Relaxed structures: Mo4SSe7

One point defect at a time was put into Mo4SSe7: Se vacancy (site 6 of 7); Mo vacancy (site 3 of 4); Mo vacancy (site 4 of 4). The perfect cell has 36 atoms. Its lattice was held, and the atoms relaxed.

A neutral Se vacancy (site 6 of 7) in Mo4SSe7 (P3m1), 36-atom cell, relaxed in r2SCAN+D3(BJ) (VASP):
{"group": "P31m", "cell": {"a": 5.689, "c": 25.839}, "sites": [["Mo", "1a", 0, 0, 0.3758], ["Mo", "1a", 0, 0, 0.8721], ["Mo", "2b", "1/3", "2/3", 0.3757], ["Mo", "2b", "1/3", "2/3", 0.8722], ["Mo", "3c", 0, 0.6667, 0.6289], ["Mo", "3c", 0, 0.6698, 0.1251], ["S", "1a", 0, 0, 0.6871], ["S", "2b", "1/3", "2/3", 0.6871], ["Se", "1a", 0, 0, 0.0619], ["Se", "1a", 0, 0, 0.5641], ["Se", "2b", "1/3", "2/3", 0.0609], ["Se", "2b", "1/3", "2/3", 0.1896], ["Se", "2b", "1/3", "2/3", 0.5641], ["Se", "3c", 0, 0.6665, 0.4401], ["Se", "3c", 0, 0.6666, 0.8077], ["Se", "3c", 0, 0.6668, 0.9365], ["Se", "3c", 0, 0.6672, 0.3113]]}

A neutral Se vacancy (site 6 of 7) in Mo4SSe7 (P3m1), 36-atom cell, relaxed in PBE+D3(BJ) (VASP):
{"group": "P31m", "cell": {"a": 5.648, "c": 25.29}, "sites": [["Mo", "1a", 0, 0, 0.3762], ["Mo", "1a", 0, 0, 0.8722], ["Mo", "2b", "1/3", "2/3", 0.376], ["Mo", "2b", "1/3", "2/3", 0.8722], ["Mo", "3c", 0, 0.6667, 0.629], ["Mo", "3c", 0, 0.6705, 0.125], ["S", "1a", 0, 0, 0.6889], ["S", "2b", "1/3", "2/3", 0.6889], ["Se", "1a", 0, 0, 0.0594], ["Se", "1a", 0, 0, 0.562], ["Se", "2b", "1/3", "2/3", 0.0589], ["Se", "2b", "1/3", "2/3", 0.1916], ["Se", "2b", "1/3", "2/3", 0.562], ["Se", "3c", 0, 0.6665, 0.4426], ["Se", "3c", 0, 0.6666, 0.8057], ["Se", "3c", 0, 0.6669, 0.9387], ["Se", "3c", 0, 0.6673, 0.3095]]}

A neutral Mo vacancy (site 3 of 4) in Mo4SSe7 (P3m1), 36-atom cell, spin-polarized, relaxed in r2SCAN+D3(BJ) (VASP):
{"group": "P31m", "cell": {"a": 5.689, "c": 25.839}, "sites": [["Mo", "1a", 0, 0, 0.6297], ["Mo", "2b", "1/3", "2/3", 0.1239], ["Mo", "2b", "1/3", "2/3", 0.6297], ["Mo", "3c", 0, 0.3337, 0.8721], ["Mo", "3c", 0, 0.3337, 0.3764], ["S", "3c", 0, 0.3333, 0.6879], ["Se", "1a", 0, 0, 0.3119], ["Se", "1a", 0, 0, 0.4407], ["Se", "1a", 0, 0, 0.8079], ["Se", "1a", 0, 0, 0.9365], ["Se", "2b", "1/3", "2/3", 0.3119], ["Se", "2b", "1/3", "2/3", 0.4407], ["Se", "2b", "1/3", "2/3", 0.8078], ["Se", "2b", "1/3", "2/3", 0.9366], ["Se", "3c", 0, 0.3333, 0.5648], ["Se", "3c", 0, 0.3357, 0.0602], ["Se", "3c", 0, 0.3359, 0.1878]]}

A neutral Mo vacancy (site 3 of 4) in Mo4SSe7 (P3m1), 36-atom cell, spin-polarized, relaxed in PBE+D3(BJ) (VASP):
{"group": "P31m", "cell": {"a": 5.648, "c": 25.29}, "sites": [["Mo", "1a", 0, 0, 0.6298], ["Mo", "2b", "1/3", "2/3", 0.1239], ["Mo", "2b", "1/3", "2/3", 0.6298], ["Mo", "3c", 0, 0.334, 0.8721], ["Mo", "3c", 0, 0.334, 0.3765], ["S", "3c", 0, 0.3333, 0.6896], ["Se", "1a", 0, 0, 0.3101], ["Se", "1a", 0, 0, 0.4429], ["Se", "1a", 0, 0, 0.8057], ["Se", "1a", 0, 0, 0.9384], ["Se", "2b", "1/3", "2/3", 0.3097], ["Se", "2b", "1/3", "2/3", 0.443], ["Se", "2b", "1/3", "2/3", 0.8056], ["Se", "2b", "1/3", "2/3", 0.9388], ["Se", "3c", 0, 0.3274, 0.0585], ["Se", "3c", 0, 0.3274, 0.1896], ["Se", "3c", 0, 0.3333, 0.5627]]}

A neutral Mo vacancy (site 4 of 4) in Mo4SSe7 (P3m1), 36-atom cell, spin-polarized, relaxed in r2SCAN+D3(BJ) (VASP):
{"group": "P31m", "cell": {"a": 5.689, "c": 25.839}, "sites": [["Mo", "1a", 0, 0, 0.8717], ["Mo", "2b", "1/3", "2/3", 0.3759], ["Mo", "2b", "1/3", "2/3", 0.8717], ["Mo", "3c", 0, 0.6663, 0.1244], ["Mo", "3c", 0, 0.6664, 0.63], ["S", "1a", 0, 0, 0.688], ["S", "2b", "1/3", "2/3", 0.6881], ["Se", "1a", 0, 0, 0.06], ["Se", "1a", 0, 0, 0.1887], ["Se", "1a", 0, 0, 0.565], ["Se", "2b", "1/3", "2/3", 0.06], ["Se", "2b", "1/3", "2/3", 0.1888], ["Se", "2b", "1/3", "2/3", 0.565], ["Se", "3c", 0, 0.6642, 0.4401], ["Se", "3c", 0, 0.6644, 0.3125], ["Se", "3c", 0, 0.6667, 0.8074], ["Se", "3c", 0, 0.6667, 0.9361]]}

A neutral Mo vacancy (site 4 of 4) in Mo4SSe7 (P3m1), 36-atom cell, spin-polarized, relaxed in PBE+D3(BJ) (VASP):
{"group": "P31m", "cell": {"a": 5.648, "c": 25.29}, "sites": [["Mo", "1a", 0, 0, 0.8718], ["Mo", "2b", "1/3", "2/3", 0.3757], ["Mo", "2b", "1/3", "2/3", 0.8718], ["Mo", "3c", 0, 0.6659, 0.1247], ["Mo", "3c", 0, 0.6661, 0.6299], ["S", "1a", 0, 0, 0.6895], ["S", "2b", "1/3", "2/3", 0.6897], ["Se", "1a", 0, 0, 0.0582], ["Se", "1a", 0, 0, 0.1909], ["Se", "1a", 0, 0, 0.5629], ["Se", "2b", "1/3", "2/3", 0.058], ["Se", "2b", "1/3", "2/3", 0.1913], ["Se", "2b", "1/3", "2/3", 0.5626], ["Se", "3c", 0, 0.6667, 0.8054], ["Se", "3c", 0, 0.6667, 0.9383], ["Se", "3c", 0, 0.672, 0.4417], ["Se", "3c", 0, 0.6721, 0.3106]]}
